Relaxed structures: Ir5Sn7

In Ir5Sn7, one Sn atom in 21 (site 2 of 3) was replaced by Al, Ga or Sb. All runs used one cell of 36 atoms, in which the atoms and the lattice relaxed.

Al substituting for Sn (site 2 of 3) in Ir5Sn7 (I4mm), 1 in 21, relaxed in r2SCAN:
36
Lattice="0 8.5682 0 8.5467 0 0 -4.2734 -4.2841 -9.715" pbc="T T T"
Sn -2.438 -2.438 -9.672
Sn 2.438 -2.438 -9.672
Sn -2.438 2.438 -9.672
Sn 2.438 2.438 -9.672
Ir 0 -2.094 -8.584
Ir 0 2.094 -8.584
Ir -2.129 0 -8.527
Ir 2.129 0 -8.527
Sn 4.273 4.284 -7.138
Al 4.273 0 -7.034
Sn 0 4.284 -7.021
Sn -1.889 -1.805 -6.451
Sn 1.889 -1.805 -6.451
Ir 0 0 -6.49
Sn -1.889 1.805 -6.451
Sn 1.889 1.805 -6.451
Ir 4.273 -2.188 -5.356
Ir 4.273 2.188 -5.356
Ir -2.183 4.284 -5.35
Ir 2.183 4.284 -5.35
Sn 0 0 -3.898
Sn 4.273 0 -3.859
Sn 0 4.284 -3.782
Sn 2.437 2.442 -3.205
Sn 6.11 2.442 -3.205
Ir 4.273 4.284 -3.232
Sn 2.437 6.126 -3.205
Sn 6.11 6.126 -3.205
Ir 2.094 0 -2.124
Ir 6.453 0 -2.124
Ir 0 2.105 -2.09
Ir 0 6.463 -2.09
Sn 4.273 0 -0.57
Sn 4.273 4.284 -0.634
Sn 0 4.284 -0.483
Ir 0 0 -0.02

Al substituting for Sn (site 2 of 3) in Ir5Sn7 (I4mm), 1 in 21, relaxed in PBEsol:
36
Lattice="0 8.5412 0 8.523 0 0 -4.2615 -4.2706 -9.6684" pbc="T T T"
Sn -2.429 -2.43 -9.617
Sn 2.429 -2.43 -9.617
Sn -2.429 2.43 -9.617
Sn 2.429 2.43 -9.617
Ir 0 -2.069 -8.537
Ir -2.111 0 -8.484
Ir 2.111 0 -8.484
Ir 0 2.069 -8.537
Sn 4.261 4.271 -7.122
Al 4.261 0 -7.002
Sn 0 4.271 -6.992
Ir 0 0 -6.484
Sn -1.882 -1.801 -6.408
Sn 1.882 -1.801 -6.408
Sn -1.882 1.801 -6.408
Sn 1.882 1.801 -6.408
Ir 4.261 -2.193 -5.329
Ir 4.261 2.193 -5.329
Ir -2.192 4.271 -5.324
Ir 2.192 4.271 -5.324
Sn 0 0 -3.896
Sn 4.261 0 -3.84
Sn 0 4.271 -3.767
Sn 2.429 2.432 -3.18
Sn 6.094 2.432 -3.18
Ir 4.261 4.271 -3.248
Sn 2.429 6.109 -3.18
Sn 6.094 6.109 -3.18
Ir 2.072 0 -2.109
Ir 6.451 0 -2.109
Ir 0 2.085 -2.08
Ir 0 6.456 -2.08
Sn 4.261 4.271 -0.65
Sn 4.261 0 -0.568
Sn 0 4.271 -0.485
Ir 0 0 -0.047

Ga substituting for Sn (site 2 of 3) in Ir5Sn7 (I4mm), 1 in 21, relaxed in r2SCAN:
36
Lattice="0 8.5728 0 8.546 0 0 -4.273 -4.2864 -9.7169" pbc="T T T"
Sn -2.437 -2.442 -9.672
Sn 2.437 -2.442 -9.672
Sn -2.437 2.442 -9.672
Sn 2.437 2.442 -9.672
Ir 0 -2.096 -8.581
Ir -2.123 0 -8.55
Ir 2.123 0 -8.55
Ir 0 2.096 -8.581
Ga 4.273 0 -7.055
Sn 4.273 4.286 -7.136
Sn 0 4.286 -7.019
Ir 0 0 -6.492
Sn -1.887 -1.806 -6.45
Sn 1.887 -1.806 -6.45
Sn -1.887 1.806 -6.45
Sn 1.887 1.806 -6.45
Ir 4.273 -2.196 -5.347
Ir 4.273 2.196 -5.347
Ir -2.181 4.286 -5.348
Ir 2.181 4.286 -5.348
Sn 0 0 -3.898
Sn 4.273 0 -3.855
Sn 0 4.286 -3.785
Sn 2.437 2.442 -3.203
Sn 6.109 2.442 -3.203
Ir 4.273 4.286 -3.235
Sn 2.437 6.131 -3.203
Sn 6.109 6.131 -3.203
Ir 2.093 0 -2.117
Ir 6.453 0 -2.117
Ir 0 2.104 -2.096
Ir 0 6.469 -2.096
Sn 4.273 0 -0.564
Sn 4.273 4.286 -0.633
Sn 0 4.286 -0.504
Ir 0 0 -0.017

Ga substituting for Sn (site 2 of 3) in Ir5Sn7 (I4mm), 1 in 21, relaxed in PBEsol:
36
Lattice="0 8.5502 0 8.5207 0 0 -4.2604 -4.2751 -9.6707" pbc="T T T"
Sn -2.428 -2.434 -9.618
Sn 2.428 -2.434 -9.618
Sn -2.428 2.434 -9.618
Sn 2.428 2.434 -9.618
Ir 0 -2.073 -8.535
Ir -2.103 0 -8.505
Ir 2.103 0 -8.505
Ir 0 2.073 -8.535
Sn 4.26 4.275 -7.121
Ga 4.26 0 -7.027
Sn 0 4.275 -6.99
Ir 0 0 -6.487
Sn -1.882 -1.804 -6.408
Sn 1.882 -1.804 -6.408
Sn -1.882 1.804 -6.408
Sn 1.882 1.804 -6.408
Ir 4.26 -2.208 -5.315
Ir 4.26 2.208 -5.315
Ir -2.19 4.275 -5.322
Ir 2.19 4.275 -5.322
Sn 0 0 -3.897
Sn 4.26 0 -3.841
Sn 0 4.275 -3.77
Sn 2.428 2.433 -3.178
Sn 6.093 2.433 -3.178
Ir 4.26 4.275 -3.248
Sn 2.428 6.117 -3.178
Sn 6.093 6.117 -3.178
Ir 2.07 0 -2.105
Ir 6.45 0 -2.105
Ir 0 2.083 -2.083
Ir 0 6.467 -2.083
Sn 4.26 0 -0.564
Sn 4.26 4.275 -0.649
Sn 0 4.275 -0.506
Ir 0 0 -0.043

Sb substituting for Sn (site 2 of 3) in Ir5Sn7 (I4mm), 1 in 21, relaxed in r2SCAN:
36
Lattice="0 8.584 0 8.585 0 0 -4.2925 -4.292 -9.7549" pbc="T T T"
Sn -2.448 -2.448 -9.719
Sn 2.448 -2.448 -9.719
Sn -2.448 2.448 -9.719
Sn 2.448 2.448 -9.719
Ir 0 -2.095 -8.616
Ir -2.125 0 -8.607
Ir 2.125 0 -8.607
Ir 0 2.095 -8.616
Sn 4.292 4.292 -7.154
Sb 4.292 0 -7.057
Sn 0 4.292 -7.069
Sn -1.817 -1.862 -6.458
Sn 1.817 -1.862 -6.458
Ir 0 0 -6.5
Sn -1.817 1.862 -6.458
Sn 1.817 1.862 -6.458
Ir 4.292 -2.158 -5.397
Ir 4.292 2.158 -5.397
Ir -2.197 4.292 -5.364
Ir 2.197 4.292 -5.364
Sn 0 0 -3.897
Sn 4.292 0 -3.781
Sn 0 4.292 -3.814
Ir 4.292 4.292 -3.264
Sn 2.448 2.447 -3.215
Sn 6.137 2.447 -3.215
Sn 2.448 6.137 -3.215
Sn 6.137 6.137 -3.215
Ir 2.099 0 -2.103
Ir 6.486 0 -2.103
Ir 0 2.097 -2.115
Ir 0 6.487 -2.115
Sn 4.292 0 -0.552
Sn 0 4.292 -0.589
Sn 4.292 4.292 -0.644
Ir 0 0 -0.001

Sb substituting for Sn (site 2 of 3) in Ir5Sn7 (I4mm), 1 in 21, relaxed in PBEsol:
36
Lattice="0 8.5588 0 8.5578 0 0 -4.2789 -4.2794 -9.709" pbc="T T T"
Sn -2.438 -2.437 -9.665
Sn 2.438 -2.437 -9.665
Sn -2.438 2.437 -9.665
Sn 2.438 2.437 -9.665
Ir 0 -2.074 -8.571
Ir -2.095 0 -8.566
Ir 2.095 0 -8.566
Ir 0 2.074 -8.571
Sn 4.279 4.279 -7.139
Sb 4.279 0 -7.023
Sn 0 4.279 -7.034
Ir 0 0 -6.497
Sn -1.817 -1.859 -6.422
Sn 1.817 -1.859 -6.422
Sn -1.817 1.859 -6.422
Sn 1.817 1.859 -6.422
Ir 4.279 -2.175 -5.362
Ir 4.279 2.175 -5.362
Ir -2.206 4.279 -5.332
Ir 2.206 4.279 -5.332
Sn 0 0 -3.901
Sn 4.279 0 -3.765
Sn 0 4.279 -3.795
Ir 4.279 4.279 -3.275
Sn 2.437 2.437 -3.192
Sn 6.12 2.437 -3.192
Sn 2.437 6.122 -3.192
Sn 6.12 6.122 -3.192
Ir 2.075 0 -2.09
Ir 6.482 0 -2.09
Ir 0 2.073 -2.103
Ir 0 6.485 -2.103
Sn 4.279 4.279 -0.663
Sn 0 4.279 -0.585
Sn 4.279 0 -0.548
Ir 0 0 -0.027

Sb substituting for Sn (site 2 of 3) in Ir5Sn7 (I4mm), 1 in 21, relaxed in r2SCAN+rVV10:
36
Lattice="0 8.5545 0 8.5548 0 0 -4.2774 -4.2772 -9.7154" pbc="T T T"
Sn -2.439 -2.439 -9.678
Sn 2.439 -2.439 -9.678
Sn -2.439 2.439 -9.678
Sn 2.439 2.439 -9.678
Ir 0 -2.085 -8.581
Ir -2.116 0 -8.571
Ir 2.116 0 -8.571
Ir 0 2.085 -8.581
Sn 4.277 4.277 -7.13
Sb 4.277 0 -7.028
Sn 0 4.277 -7.04
Ir 0 0 -6.48
Sn -1.811 -1.857 -6.43
Sn 1.811 -1.857 -6.43
Sn -1.811 1.857 -6.43
Sn 1.811 1.857 -6.43
Ir 4.277 -2.153 -5.374
Ir 4.277 2.153 -5.374
Ir -2.192 4.277 -5.342
Ir 2.192 4.277 -5.342
Sn 0 0 -3.887
Sn 4.277 0 -3.765
Sn 0 4.277 -3.798
Ir 4.277 4.277 -3.257
Sn 2.439 2.438 -3.2
Sn 6.116 2.438 -3.2
Sn 2.439 6.117 -3.2
Sn 6.116 6.117 -3.2
Ir 2.089 0 -2.095
Ir 6.466 0 -2.095
Ir 0 2.088 -2.106
Ir 0 6.467 -2.106
Sn 0 4.277 -0.586
Sn 4.277 4.277 -0.648
Sn 4.277 0 -0.549
Ir 0 0 -0.007
